Relaxed structures: Ba3SeF3

In Ba3SeF3, one Se atom in 4 was replaced by As, Sb or Te. All runs used one cell of 28 atoms, in which the atoms and the lattice relaxed.

Ba3SeF3 (R-3), relaxed in r2SCAN (VASP):
{"group": "R-3", "cell": {"a": 7.767, "c": 22.414}, "sites": [["Ba", "18f", 0.0001, 0.6706, 0.0879], ["F", "18f", 0.0005, 0.6678, 0.2061], ["Se", "6c", 0, 0, 0.3334]]}

Ba3SeF3 (R-3), relaxed in PBEsol (VASP):
{"group": "R-3", "cell": {"a": 7.677, "c": 22.183}, "sites": [["Ba", "18f", 0.0001, 0.33, 0.9121], ["F", "18f", 0.0002, 0.6673, 0.2065], ["Se", "6c", 0, 0, 0.3334]]}

As substituting for Se in Ba3SeF3 (R-3), 1 in 4, spin-polarized, relaxed in r2SCAN (VASP):
{"group": "R3", "cell": {"a": 7.759, "c": 45.089}, "sites": [["As", "3a", 0, 0, 0.3333], ["Ba", "9b", 0.0018, 0.3309, 0.5439], ["Ba", "9b", 0.0027, 0.6679, 0.1228], ["Ba", "9b", 0.0051, 0.3448, 0.0443], ["Ba", "9b", 0.0052, 0.6604, 0.9557], ["F", "9b", 0.0018, 0.6711, 0.2298], ["F", "9b", 0.0021, 0.3378, 0.1035], ["F", "9b", 0.0057, 0.6685, 0.7309], ["F", "9b", 0.006, 0.3365, 0.6025], ["Se", "3a", 0, 0, 0.1668], ["Se", "3a", 0, 0, 0.6667], ["Se", "3a", 0, 0, 0.8332]]}

As substituting for Se in Ba3SeF3 (R-3), 1 in 4, spin-polarized, relaxed in PBEsol (VASP):
{"group": "R3", "cell": {"a": 7.669, "c": 44.641}, "sites": [["As", "3a", 0, 0, 0.3333], ["Ba", "9b", 0.0016, 0.3367, 0.2106], ["Ba", "9b", 0.0021, 0.668, 0.1228], ["Ba", "9b", 0.0049, 0.6601, 0.9557], ["Ba", "9b", 0.0051, 0.345, 0.0443], ["F", "9b", 0.0021, 0.6645, 0.8962], ["F", "9b", 0.0023, 0.3379, 0.1038], ["F", "9b", 0.0053, 0.6682, 0.7308], ["F", "9b", 0.0054, 0.3367, 0.6026], ["Se", "3a", 0, 0, 0.1668], ["Se", "3a", 0, 0, 0.6667], ["Se", "3a", 0, 0, 0.8332]]}

Sb substituting for Se in Ba3SeF3 (R-3), 1 in 4, spin-polarized, relaxed in r2SCAN (VASP):
{"group": "R3", "cell": {"a": 7.787, "c": 45.648}, "sites": [["Ba", "9b", 0.0009, 0.3316, 0.5433], ["Ba", "9b", 0.0037, 0.6678, 0.1234], ["Ba", "9b", 0.0085, 0.3381, 0.3794], ["Ba", "9b", 0.0086, 0.6704, 0.2873], ["F", "9b", 0.0002, 0.336, 0.1043], ["F", "9b", 0.0004, 0.6646, 0.8956], ["F", "9b", 0.0034, 0.6668, 0.7323], ["F", "9b", 0.0036, 0.3361, 0.6011], ["Sb", "3a", 0, 0, 0.3333], ["Se", "3a", 0, 0, 0.1667], ["Se", "3a", 0, 0, 0.6667], ["Se", "3a", 0, 0, 0.8332]]}

Sb substituting for Se in Ba3SeF3 (R-3), 1 in 4, spin-polarized, relaxed in PBEsol (VASP):
{"group": "R3", "cell": {"a": 7.692, "c": 45.239}, "sites": [["Ba", "9b", 0.0011, 0.6691, 0.5435], ["Ba", "9b", 0.0014, 0.3338, 0.1232], ["Ba", "9b", 0.0035, 0.3286, 0.2874], ["Ba", "9b", 0.0035, 0.6755, 0.3793], ["F", "9b", 0.0001, 0.6644, 0.1045], ["F", "9b", 0.0028, 0.3337, 0.2288], ["F", "9b", 0.003, 0.6671, 0.6012], ["F", "9b", 0.0033, 0.3362, 0.7321], ["Sb", "3a", 0, 0, 0.6667], ["Se", "3a", 0, 0, 0.1668], ["Se", "3a", 0, 0, 0.3333], ["Se", "3a", 0, 0, 0.8333]]}

Te substituting for Se in Ba3SeF3 (R-3), 1 in 4, relaxed in r2SCAN (VASP):
{"group": "R3", "cell": {"a": 7.802, "c": 45.323}, "sites": [["Ba", "9b", 0.0008, 0.3313, 0.4565], ["Ba", "9b", 0.0016, 0.6561, 0.7123], ["Ba", "9b", 0.0018, 0.3457, 0.6211], ["Ba", "9b", 0.0048, 0.667, 0.2101], ["F", "9b", 0.0003, 0.336, 0.5628], ["F", "9b", 0.0005, 0.6646, 0.7706], ["F", "9b", 0.0034, 0.3362, 0.3982], ["F", "9b", 0.0039, 0.6669, 0.2684], ["Se", "3a", 0, 0, 0.1667], ["Se", "3a", 0, 0, 0.3333], ["Se", "3a", 0, 0, 0.8334], ["Te", "3a", 0, 0, 0.6667]]}

Te substituting for Se in Ba3SeF3 (R-3), 1 in 4, relaxed in PBEsol (VASP):
{"group": "R3", "cell": {"a": 7.701, "c": 44.985}, "sites": [["Ba", "9b", 0.0003, 0.3318, 0.4563], ["Ba", "9b", 0.0007, 0.6554, 0.7123], ["Ba", "9b", 0.0014, 0.3452, 0.6211], ["Ba", "9b", 0.0038, 0.6671, 0.2103], ["F", "9b", 0.0003, 0.3297, 0.7313], ["F", "9b", 0.0003, 0.3356, 0.5628], ["F", "9b", 0.0004, 0.6647, 0.7706], ["F", "9b", 0.004, 0.6669, 0.2686], ["Se", "3a", 0, 0, 0.1667], ["Se", "3a", 0, 0, 0.3332], ["Se", "3a", 0, 0, 0.8334], ["Te", "3a", 0, 0, 0.6667]]}
